Crystal record: SrNi2O3 (Pmmn)

The starting structure is that of SrCu2O3 (Pmmn), with Cu replaced by Ni.

Method
VASP relaxed the atoms and the lattice in PBE+U, with PBE PAW potentials (O, Ni_pv, Sr_sv), a 520 eV cutoff, Gaussian smearing of 0.05 eV, U = 6.2 eV on Ni d and 6×3×2 k-points along the computed cell's own vectors. r2SCAN was run once at that geometry, with no U, from the same starting spins. The spins are collinear and spin–orbit coupling is left out, so no moment has an orbital part. An atom's moment is the part within a sphere round it, so the atoms' moments needn't add up to the cell's. In a test, such moments on V to Ni lay typically 0.2 to 0.4 μB from measured ordered moments. In a test, a search of spin orders like the one below ended with antiparallel spins for three in four known antiferromagnets, and with parallel ones for seven in eight ferromagnets.

Computing times, on virtual CPUs of a shared Intel Xeon server
Method | k-points | Work | Runs | Total CPU time
PBE+U (VASP) | 6×3×2 | 1 cell of 24 atoms, relaxed | 29 | 28 h
r2SCAN (VASP) | 6×3×2 | 1 cell of 24 atoms, fixed geometry | 1 | 3.4 h
A total includes any relaxation, mostly from another method's geometry, and further runs for band edges, spin states, other properties or references, whose cells and meshes can differ.

The PBE+U formation energy is against the pure elements, each relaxed by the same method but with no U on Ni. It includes the fitted corrections of Wang et al. (2021) that the Materials Project uses: −0.687 eV for each O and −2.541 eV for each Ni. In a test on known compounds, such values lay typically 0.05 eV per atom from measured enthalpies, and over 0.18 in one case of ten. It doesn't show whether the crystal is stable against other compounds.

Structure
The crystal is orthorhombic (Pmmn). Its 24-atom cell in fractional coordinates:
a, b, c = 3.832, 7.197, 12.267 Å; α, β, γ = 90°, 90°, 90°
O 0 0.548 0.5
O 0.5 0.952 0
O 0.5 0.4601 0.6724
O 0.5 0.4601 0.3276
O 0 0.0399 0.1724
O 0 0.0399 0.8276
O 0 0.048 0.5
O 0.5 0.452 0
O 0.5 0.9601 0.6724
O 0.5 0.9601 0.3276
O 0 0.5399 0.1724
O 0 0.5399 0.8276
Ni 0.5 0.9825 0.1652
Ni 0 0.5175 0.3348
Ni 0.5 0.9825 0.8348
Ni 0 0.5175 0.6652
Ni 0.5 0.4825 0.1652
Ni 0 0.0175 0.3348
Ni 0.5 0.4825 0.8348
Ni 0 0.0175 0.6652
Sr 0.5 0.7774 0.5
Sr 0 0.7226 0
Sr 0.5 0.2774 0.5
Sr 0 0.2226 0

Spin moments in μB, in the same order of atoms:
PBE+U: 0.00 0.00 −0.06 0.06 0.06 −0.06 0.00 0.00 0.06 −0.06 −0.06 0.06 1.77 1.77 −1.77 −1.77 −1.77 −1.77 1.77 1.77 0.00 0.00 0.00 0.00
r2SCAN: 0.00 0.00 −0.07 0.07 0.07 −0.07 0.00 0.00 0.07 −0.07 −0.07 0.07 0.84 0.84 −0.84 −0.84 −0.84 −0.84 0.84 0.84 0.00 0.00 0.00 0.00

Results
Property | Method and value
Net spin moment of the 24-atom cell | PBE+U gives 0.00 μB, r2SCAN gives 0.00 μB
Formation energy | PBE+U gives −1.640 eV/atom
Volume | PBE+U gives 14.10 Å³ per atom

In PBE+U the state given has antiparallel spins that cancel, and a gap at the computed k-points. Its spins started with sizes of 3 μB on Ni. The cell was doubled to hold this order. The crystal was first relaxed from a start with parallel spins, and two other patterns of signs were then tried at that geometry. The lower lay 436 meV per atom of Ni below the first state, so it was relaxed in its turn and is the one given. The first had parallel spins, with a net moment of 16.00 μB for this cell. An order that wasn't tried may lie lower. The relaxation kept the symmetry of the atoms and their starting spins. Any distortions of under 0.02 Å were then averaged out. r2SCAN reached another spin state than PBE+U did.